Tetragonal MnCoPt from first principles

This crystal was built from FeCoNi (I4mm; itself made from Fe by substitution) by replacing Fe by Mn, then replacing Ni by Pt. Relaxed with PBEsol (GPAW) in place of PBEsol (VASP), this cell has proportions that differ by 11%, so its geometry is uncertain.

PBEsol: plane-wave DFT (VASP), gave the structure
r2SCAN: meta-GGA DFT (VASP), at the PBEsol geometry

Computing times, on virtual CPUs of a shared server
Method | k-points | One run
PBEsol (VASP) | 14×14×5 | 2.6 min on 4 CPUs
r2SCAN (VASP) | 14×14×5 | 6.1 min on 8 CPUs
One run is the wall time to compute the 6-atom cell from scratch, at fixed geometry with those k-points, plus any analysis of its bands, orbitals and charges, which differs between methods.

The formation energy's elemental references include antiferromagnetic fcc Mn. The density of states is a broadened average over interpolated bands, and can be 20% or more from the value at the Fermi level itself. Bulk MnCoPt was computed with one antiparallel order, which can lower its symmetry. At its relaxed geometry under PBEsol, the parallel order ends within 15 meV per magnetic atom, so the true order is left open.

The crystal is tetragonal (I4mm). Its 6-atom cell in POSCAR format:
MnCoPt
1.0
0 -2.9218 0
-2.9218 0 0
0 0 -8.8506
Mn Co Pt
2 2 2
Direct
0 0 0.3204
0.5 0.5 0.8204
0.5 0.5 0.1817
0 0 0.6817
0 0 0.9979
0.5 0.5 0.4979

Formation energy (eV/atom): PBEsol gives −0.022
Volume per atom (Å³): PBEsol gives 12.59
Density of states within 0.4 eV of E_F (states/eV per atom): PBEsol gives 1.20, r2SCAN gives 0.82

It has no band gap in PBEsol, and the states at the Fermi level are mainly Co d, Mn d and Pt d. The machine-learned potential PET-OMat-S has no result, as it relaxes the parent to another structure.